Relaxed structures: Ga2AlAs3

A uniaxial stress strained Ga2AlAs3 along [100]. Positive strain is tensile. Indices refer to the conventional cell of the ordered crystal (I-4m2). On the cubic axes of the simpler crystal in which Al and Ga aren't told apart, [100] is of the type <110>. The atoms and the rest of the lattice relaxed, so that the only stress is the imposed one.

Ga2AlAs3 (I-4m2), relaxed in PBEsol (GPAW):
{"group": "I-4m2", "cell": {"a": 4.028, "c": 17.016}, "sites": [["Al", "2b", 0, 0, 0.5], ["As", "2c", 0, 0.5, 0.25], ["As", "4f", 0, 0.5, 0.5829], ["Ga", "4e", 0, 0, 0.1666]]}

Ga2AlAs3 (I-4m2), +0.75% uniaxial strain along [100], relaxed in PBEsol (GPAW):
{"group": "Imm2", "cell": {"a": 4.028, "b": 4.058, "c": 16.956}, "sites": [["Al", "2a", 0, 0, 0.4998], ["As", "2b", 0, 0.5, 0.0831], ["As", "2b", 0, 0.5, 0.4173], ["As", "2b", 0, 0.5, 0.7502], ["Ga", "2a", 0, 0, 0.1664], ["Ga", "2a", 0, 0, 0.8332]]}

Ga2AlAs3 (I-4m2), +0.75% uniaxial strain along [100], relaxed in r2SCAN (VASP):
{"group": "Imm2", "cell": {"a": 4.015, "b": 4.045, "c": 16.933}, "sites": [["Al", "2b", 0, 0.5, 0.4998], ["As", "2a", 0, 0, 0.0832], ["As", "2a", 0, 0, 0.4172], ["As", "2a", 0, 0, 0.7502], ["Ga", "2b", 0, 0.5, 0.1665], ["Ga", "2b", 0, 0.5, 0.8331]]}

Ga2AlAs3 (I-4m2), +1.5% uniaxial strain along [100], relaxed in PBEsol (GPAW):
{"group": "Imm2", "cell": {"a": 4.027, "b": 4.089, "c": 16.894}, "sites": [["Al", "2b", 0, 0.5, 0.4996], ["As", "2a", 0, 0, 0.0832], ["As", "2a", 0, 0, 0.4176], ["As", "2a", 0, 0, 0.7503], ["Ga", "2b", 0, 0.5, 0.1662], ["Ga", "2b", 0, 0.5, 0.833]]}

Ga2AlAs3 (I-4m2), +1.5% uniaxial strain along [100], relaxed in r2SCAN (VASP):
{"group": "Imm2", "cell": {"a": 4.015, "b": 4.076, "c": 16.874}, "sites": [["Al", "2a", 0, 0, 0.4997], ["As", "2b", 0, 0.5, 0.0833], ["As", "2b", 0, 0.5, 0.4174], ["As", "2b", 0, 0.5, 0.7503], ["Ga", "2a", 0, 0, 0.1663], ["Ga", "2a", 0, 0, 0.833]]}

Ga2AlAs3 (I-4m2), +2.25% uniaxial strain along [100], relaxed in PBEsol (GPAW):
{"group": "Imm2", "cell": {"a": 4.027, "b": 4.119, "c": 16.832}, "sites": [["Al", "2b", 0, 0.5, 0.4994], ["As", "2a", 0, 0, 0.0834], ["As", "2a", 0, 0, 0.4178], ["As", "2a", 0, 0, 0.7505], ["Ga", "2b", 0, 0.5, 0.1661], ["Ga", "2b", 0, 0.5, 0.8328]]}

Ga2AlAs3 (I-4m2), +2.25% uniaxial strain along [100], relaxed in r2SCAN (VASP):
{"group": "Imm2", "cell": {"a": 4.015, "b": 4.106, "c": 16.815}, "sites": [["Al", "2a", 0, 0, 0.4995], ["As", "2b", 0, 0.5, 0.0835], ["As", "2b", 0, 0.5, 0.4176], ["As", "2b", 0, 0.5, 0.7504], ["Ga", "2a", 0, 0, 0.1661], ["Ga", "2a", 0, 0, 0.8329]]}

Ga2AlAs3 (I-4m2), +2.25% uniaxial strain along [100], other dimensions held, relaxed in PBEsol (GPAW):
{"group": "Imm2", "cell": {"a": 4.028, "b": 4.119, "c": 17.016}, "sites": [["Al", "2a", 0, 0, 0.4995], ["As", "2b", 0, 0.5, 0.0834], ["As", "2b", 0, 0.5, 0.4177], ["As", "2b", 0, 0.5, 0.7505], ["Ga", "2a", 0, 0, 0.1661], ["Ga", "2a", 0, 0, 0.8329]]}

Ga2AlAs3 (I-4m2), +2.25% uniaxial strain along [100], other dimensions held, relaxed in r2SCAN (VASP):
{"group": "Imm2", "cell": {"a": 4.015, "b": 4.106, "c": 16.99}, "sites": [["Al", "2a", 0, 0, 0.4995], ["As", "2b", 0, 0.5, 0.0835], ["As", "2b", 0, 0.5, 0.4175], ["As", "2b", 0, 0.5, 0.7504], ["Ga", "2a", 0, 0, 0.1662], ["Ga", "2a", 0, 0, 0.8329]]}
